Crystal record: Sc4CPb2 (I4/mmm)

This crystal was built from Sc4CSb2 (I4/mmm) by replacing Sb by Pb.

Method
Our DFT code relaxed the cell in r2SCAN, with our DFT code's soft PAW datasets, plane waves to 500 eV, Gaussian smearing of 0.1 eV. A copy was also relaxed with the hybrid HSE06 (our DFT code) and PBEsol (our DFT code).

Computing times, on virtual CPUs of a shared AMD EPYC server
Method | k-points | One run
r2SCAN (our DFT code) | 8×8×8 | 53 s on 1 CPU
r2SCAN (GPAW) | 8×8×8 | not given
PBEsol (our DFT code) | 8×8×8 | 33 s on 1 CPU
OFR2 (VASP) | 8×8×8 | not given
r2SCAN+SOC (our DFT code) | 8×8×8 | 71 s on 2 CPUs
HSE06 (our DFT code) | 8×8×8 | 56 s on 8 CPUs
HSEsol (our DFT code) | 8×8×8 | 44 s on 8 CPUs
One run is the wall time to compute the 7-atom cell from scratch, at fixed geometry with those k-points, plus any analysis of its bands, orbitals and charges, which differs between methods.

The formation energy's elemental references include diamond-cubic C.

Structure
The crystal is tetragonal (I4/mmm). Its primitive cell in extended XYZ format, in Å:
7
Lattice="0 -4.4784 0 -4.4784 0 0 2.2392 -2.2392 -7.5367" pbc="T T T"
C 0 0 0
Sc 0 -2.239 0
Sc -2.239 0 0
Sc -2.239 -2.239 -5.229
Sc 0 -4.478 -2.308
Pb -2.239 -2.239 -2.186
Pb 0 -4.478 -5.351

Properties
Property | Method and value
Formation energy (eV/atom) | r2SCAN gives −0.812, HSE06 gives −0.791, PBEsol gives −0.682
Volume per atom (Å³) | r2SCAN gives 21.59, HSE06 gives 21.51, PBEsol gives 21.02
Bulk modulus (GPa) | r2SCAN gives 80, HSE06 gives 81, PBEsol gives 80
Shear modulus (GPa) | r2SCAN gives 50, HSE06 gives 51, PBEsol gives 45
Debye temperature from elasticity (K) | r2SCAN gives 325, HSE06 gives 327, PBEsol gives 308
Highest TO phonon at Γ (cm⁻¹) | HSE06 gives 536, PBEsol gives 546

It has no band gap in r2SCAN. It has none in HSE06 or HSEsol either.

Stability
At 0 K, PBEsol finds no imaginary vibration at the zone centre.